Relaxed structures: Ti2SiGe

Shear strain was applied to Ti2SiGe between [001] and [100]. The strain is the decrease of the right angle between them, in hundredths of a radian. Indices refer to the conventional cell of the ordered crystal (Pmmm). Only the atoms relaxed in the strained cells.

Ti2SiGe (Pmmm), relaxed in vdW-DF-cx (VASP):
{"group": "Pmmm", "cell": {"a": 3.629, "b": 3.767, "c": 4.395}, "sites": [["Ge", "1f", 0.5, 0.5, 0], ["Si", "1g", 0, 0.5, 0.5], ["Ti", "1a", 0, 0, 0], ["Ti", "1d", 0.5, 0, 0.5]]}

Ti2SiGe (Pmmm), relaxed in LAK (VASP):
{"group": "Pmmm", "cell": {"a": 3.68, "b": 3.801, "c": 4.461}, "sites": [["Ge", "1f", 0.5, 0.5, 0], ["Si", "1g", 0, 0.5, 0.5], ["Ti", "1a", 0, 0, 0], ["Ti", "1d", 0.5, 0, 0.5]]}

Ti2SiGe (Pmmm), relaxed in LDA (CP2K):
{"group": "Pmmm", "cell": {"a": 3.576, "b": 3.732, "c": 4.351}, "sites": [["Ge", "1f", 0.5, 0.5, 0], ["Si", "1g", 0, 0.5, 0.5], ["Ti", "1a", 0, 0, 0], ["Ti", "1d", 0.5, 0, 0.5]]}

Ti2SiGe (Pmmm), +1.5% shear strain between [001] and [100], relaxed in r2SCAN (VASP):
{"group": "P2/m", "cell": {"a": 3.649, "b": 3.766, "c": 4.448, "beta": 90.86}, "sites": [["Ge", "1e", 0.5, 0.5, 0], ["Si", "1f", 0, 0.5, 0.5], ["Ti", "1a", 0, 0, 0], ["Ti", "1g", 0.5, 0, 0.5]]}

Ti2SiGe (Pmmm), +1.5% shear strain between [001] and [100], relaxed in PBEsol (GPAW):
{"group": "P2/m", "cell": {"a": 3.625, "b": 3.766, "c": 4.366, "beta": 90.86}, "sites": [["Ge", "1e", 0.5, 0.5, 0], ["Si", "1f", 0, 0.5, 0.5], ["Ti", "1a", 0, 0, 0], ["Ti", "1g", 0.5, 0, 0.5]]}

Ti2SiGe (Pmmm), +1.5% shear strain between [001] and [100], relaxed in vdW-DF-cx (VASP):
{"group": "P2/m", "cell": {"a": 3.63, "b": 3.767, "c": 4.395, "beta": 90.86}, "sites": [["Ge", "1e", 0.5, 0.5, 0], ["Si", "1f", 0, 0.5, 0.5], ["Ti", "1a", 0, 0, 0], ["Ti", "1g", 0.5, 0, 0.5]]}

Ti2SiGe (Pmmm), +1.5% shear strain between [001] and [100], relaxed in LAK (VASP):
{"group": "P2/m", "cell": {"a": 3.68, "b": 3.8, "c": 4.461, "beta": 90.86}, "sites": [["Ge", "1e", 0.5, 0.5, 0], ["Si", "1f", 0, 0.5, 0.5], ["Ti", "1a", 0, 0, 0], ["Ti", "1g", 0.5, 0, 0.5]]}

Ti2SiGe (Pmmm), +1.5% shear strain between [001] and [100], relaxed in LDA (CP2K):
{"group": "P2/m", "cell": {"a": 3.576, "b": 3.732, "c": 4.351, "beta": 90.86}, "sites": [["Ge", "1e", 0.5, 0.5, 0], ["Si", "1f", 0, 0.5, 0.5], ["Ti", "1a", 0, 0, 0], ["Ti", "1g", 0.5, 0, 0.5]]}

Ti2SiGe (Pmmm), +3% shear strain between [001] and [100], relaxed in r2SCAN (VASP):
{"group": "P2/m", "cell": {"a": 3.65, "b": 3.766, "c": 4.448, "beta": 91.72}, "sites": [["Ge", "1e", 0.5, 0.5, 0], ["Si", "1f", 0, 0.5, 0.5], ["Ti", "1a", 0, 0, 0], ["Ti", "1g", 0.5, 0, 0.5]]}

Ti2SiGe (Pmmm), +3% shear strain between [001] and [100], relaxed in PBEsol (GPAW):
{"group": "P2/m", "cell": {"a": 3.626, "b": 3.766, "c": 4.367, "beta": 91.72}, "sites": [["Ge", "1e", 0.5, 0.5, 0], ["Si", "1f", 0, 0.5, 0.5], ["Ti", "1a", 0, 0, 0], ["Ti", "1g", 0.5, 0, 0.5]]}

Ti2SiGe (Pmmm), +3% shear strain between [001] and [100], relaxed in vdW-DF-cx (VASP):
{"group": "P2/m", "cell": {"a": 3.63, "b": 3.767, "c": 4.395, "beta": 91.72}, "sites": [["Ge", "1e", 0.5, 0.5, 0], ["Si", "1f", 0, 0.5, 0.5], ["Ti", "1a", 0, 0, 0], ["Ti", "1g", 0.5, 0, 0.5]]}

Ti2SiGe (Pmmm), +3% shear strain between [001] and [100], relaxed in LAK (VASP):
{"group": "P2/m", "cell": {"a": 3.68, "b": 3.8, "c": 4.461, "beta": 91.72}, "sites": [["Ge", "1e", 0.5, 0.5, 0], ["Si", "1f", 0, 0.5, 0.5], ["Ti", "1a", 0, 0, 0], ["Ti", "1g", 0.5, 0, 0.5]]}

Ti2SiGe (Pmmm), +3% shear strain between [001] and [100], relaxed in LDA (CP2K):
{"group": "P2/m", "cell": {"a": 3.576, "b": 3.732, "c": 4.352, "beta": 91.72}, "sites": [["Ge", "1e", 0.5, 0.5, 0], ["Si", "1f", 0, 0.5, 0.5], ["Ti", "1a", 0, 0, 0], ["Ti", "1g", 0.5, 0, 0.5]]}

Ti2SiGe (Pmmm), +4.5% shear strain between [001] and [100], relaxed in r2SCAN (VASP):
{"group": "P2/m", "cell": {"a": 3.65, "b": 3.766, "c": 4.449, "beta": 92.58}, "sites": [["Ge", "1e", 0.5, 0.5, 0], ["Si", "1f", 0, 0.5, 0.5], ["Ti", "1a", 0, 0, 0], ["Ti", "1g", 0.5, 0, 0.5]]}

Ti2SiGe (Pmmm), +4.5% shear strain between [001] and [100], relaxed in PBEsol (GPAW):
{"group": "P2/m", "cell": {"a": 3.626, "b": 3.766, "c": 4.367, "beta": 92.58}, "sites": [["Ge", "1e", 0.5, 0.5, 0], ["Si", "1f", 0, 0.5, 0.5], ["Ti", "1a", 0, 0, 0], ["Ti", "1g", 0.5, 0, 0.5]]}

Ti2SiGe (Pmmm), +4.5% shear strain between [001] and [100], relaxed in vdW-DF-cx (VASP):
{"group": "P2/m", "cell": {"a": 3.63, "b": 3.767, "c": 4.396, "beta": 92.58}, "sites": [["Ge", "1e", 0.5, 0.5, 0], ["Si", "1f", 0, 0.5, 0.5], ["Ti", "1a", 0, 0, 0], ["Ti", "1g", 0.5, 0, 0.5]]}

Ti2SiGe (Pmmm), +4.5% shear strain between [001] and [100], relaxed in LAK (VASP):
{"group": "P2/m", "cell": {"a": 3.681, "b": 3.8, "c": 4.462, "beta": 92.58}, "sites": [["Ge", "1e", 0.5, 0.5, 0], ["Si", "1f", 0, 0.5, 0.5], ["Ti", "1a", 0, 0, 0], ["Ti", "1g", 0.5, 0, 0.5]]}

Ti2SiGe (Pmmm), +4.5% shear strain between [001] and [100], relaxed in LDA (CP2K):
{"group": "P2/m", "cell": {"a": 3.576, "b": 3.732, "c": 4.352, "beta": 92.58}, "sites": [["Ge", "1e", 0.5, 0.5, 0], ["Si", "1f", 0, 0.5, 0.5], ["Ti", "1a", 0, 0, 0], ["Ti", "1g", 0.5, 0, 0.5]]}
